Computed properties of TiIrAl (I4mm)

This crystal was modelled from TiCuAl (I4mm; itself made from Al by substitution) by replacing Cu by Ir.

Method
PBEsol: plane-wave DFT, gave the structure
MACE-MPA-0: machine-learned potential, relaxed for itself

Computing times, on virtual CPUs of a shared Intel Xeon (Granite Rapids) server
Method | k-points | One run
PBEsol | 13×13×13 | 29 s on 1 CPU
r2SCAN | 13×13×13 | 67 s on 1 CPU
MACE-MPA-0 | n/a | under 1 s on 1 CPU
One run is the wall time to compute the 3-atom cell from scratch, at fixed geometry with those k-points, plus any analysis of its bands, orbitals and charges, which differs between methods.

The plasma energy is the unscreened one, from the bands' slopes on the Fermi surface, which was sampled on a fine grid of its own, and not on the k-mesh. It is not the plasmon's energy, which is shifted by transitions between bands. Among metals that have been measured, Drude fits to optical data mostly come within 10% of such values for simple and noble metals. They are up to about 40% lower for transition metals and their compounds, and lower still for strongly correlated ones. The mean over directions is a root mean square. Spin-orbit coupling can matter with Ir: in tests on metals with 5d elements, it lowered the plasma energy by 5% typically and 17% at most. The resistivity is only the part that phonons cause in a perfect, ordered crystal, by the Boltzmann equation with harmonic phonons and no thermal expansion. In tests, half of 39 compounds measured 1.2 to 2 times PBEsol's, in part from their defects. A third measured more, carbides often several times as much, and a few somewhat less. Spin-orbit coupling is left out, and can matter with Ir: in tests with Ta, W, Re, Ir and Pt, leaving it out put the resistivity 4 to 36% low. The mean over directions is the inverse of the mean conductivity, and is near a polycrystal's value.

Structure
The crystal is tetragonal (I4mm). Its primitive cell in extended XYZ format, in Å:
3
Lattice="0 -2.9281 0 -2.9281 0 0 1.4641 -1.4641 -5.1351" pbc="T T T"
Al -1.464 -1.464 -1.826
Ti -1.464 -1.464 -5.043
Ir 0 -2.928 -3.401

Properties
Property | Method and value
Formation energy (eV/atom) | PBEsol gives −0.726, MACE-MPA-0 gives −0.755
Volume per atom (Å³) | PBEsol gives 14.68, MACE-MPA-0 gives 15.14
Resistivity from phonons at 300 K (mean over directions), in μΩ cm | PBEsol gives 46.4
Drude plasma energy (mean over directions), in eV | PBEsol gives 3.29

It has no band gap in PBEsol, and the states at the Fermi level are mainly Ti d.

Stability
At 0 K, PBEsol finds no imaginary vibration in a supercell of 81 atoms.